Relaxed structures: MgHgTe10

Hydrostatic pressure was applied to MgHgTe10. The atoms and the lattice relaxed at each pressure.

MgHgTe10 (C2/m), at 1 GPa, relaxed in PBEsol (GPAW):
{"group": "C2/m", "cell": {"a": 10.795, "b": 7.889, "c": 8.877, "beta": 105.01}, "sites": [["Hg", "2a", 0, 0, 0], ["Mg", "2c", 0, 0, 0.5], ["Te", "4i", 0.0905, 0.5, 0.3791], ["Te", "4i", 0.1671, 0, 0.2819], ["Te", "4i", 0.1781, 0.5, 0.11], ["Te", "8j", 0.112, 0.2424, 0.7497]]}

MgHgTe10 (C2/m), at 2 GPa, relaxed in PBEsol (GPAW):
{"group": "C2/m", "cell": {"a": 10.719, "b": 7.781, "c": 8.802, "beta": 104.94}, "sites": [["Hg", "2a", 0, 0, 0], ["Mg", "2c", 0, 0, 0.5], ["Te", "4i", 0.0909, 0.5, 0.3805], ["Te", "4i", 0.1677, 0, 0.2839], ["Te", "4i", 0.1743, 0.5, 0.1042], ["Te", "8j", 0.1131, 0.2417, 0.7515]]}

MgHgTe10 (C2/m), at 4 GPa, relaxed in PBEsol (GPAW):
{"group": "C2/m", "cell": {"a": 10.559, "b": 7.602, "c": 8.687, "beta": 104.53}, "sites": [["Hg", "2a", 0, 0, 0], ["Mg", "2c", 0, 0, 0.5], ["Te", "4i", 0.0929, 0.5, 0.3834], ["Te", "4i", 0.1692, 0.5, 0.0941], ["Te", "4i", 0.1695, 0, 0.2869], ["Te", "8j", 0.1138, 0.2404, 0.7547]]}
